YIn5Bi2O14 (C2/m)

YIn5Bi2O14 was built from Y3BiO7 (Cmcm) by replacing 83.3% of the Y by In in an ordered pattern.

Method
The geometry is from r2SCAN (our DFT code, 500 eV cutoff) under symmetry constraints. Single-point runs followed with G0W0@HSE06 (VASP). Values from PBEsol (our DFT code) follow a separate relaxation.

Computing times, on virtual CPUs of a shared AMD EPYC server
Method | k-points | One run
r2SCAN (our DFT code) | 5×5×4 | 2.3 min on 1 CPU
PBEsol (our DFT code) | 5×5×4 | 77 s on 1 CPU
HSE06 (VASP) | 3×3×3 | not given
G0W0@HSE06 (VASP) | 2×2×1 | not given
evGW@r2SCAN (VASP) | 2×2×1 | not given
One run is the wall time to compute the 22-atom cell from scratch, at fixed geometry with those k-points, plus any analysis of its bands, orbitals and charges, which differs between methods.

The G0W0@HSE06 gap is rough, as its basis and k-mesh aren't fully converged. Spin-orbit coupling is left out of the properties listed below, though the crystal holds Bi.

Structure
data_YIn5Bi2O14
_symmetry_space_group_name_H-M 'C2/m'
_symmetry_Int_Tables_number 12
_cell_length_a 10.384
_cell_length_b 7.283
_cell_length_c 7.529
_cell_angle_alpha 90
_cell_angle_beta 91.19
_cell_angle_gamma 90
loop_
_atom_site_label
_atom_site_fract_x
_atom_site_fract_y
_atom_site_fract_z
O1 0.1396 0 0.26
O2 0.4126 0 0.247
O3 0.1353 0 0.7418
O4 0.1278 0.285 0.0368
O5 0.1282 0.2878 0.4721
In1 0 0 0.5
Y1 0 0 0
In2 0.2612 0.2369 0.2572
Bi1 0 0.5 0.5
Bi2 0 0.5 0

Properties
Property | r2SCAN | G0W0@HSE06 | PBEsol
Band gap (eV) | 0.88 | 1.89 | 0.35
Formation energy (eV/atom) | −1.723 | n/a | −1.570
Volume per atom (Å³) | 12.94 | n/a | 12.94
Bulk modulus (GPa) | n/a | n/a | 154
Harmonic-mean electron mass (m_e) | 0.206 | n/a | 0.157

In r2SCAN the gap is indirect; the valence edge is mainly O p; the conduction edge is mainly In s, O p and O s. evGW@r2SCAN tends to overestimate gaps. The self-consistent evGW@r2SCAN in the program VASP gives a band gap of 1.65 eV.

Stability
At 0 K, r2SCAN finds no imaginary vibration at the zone centre.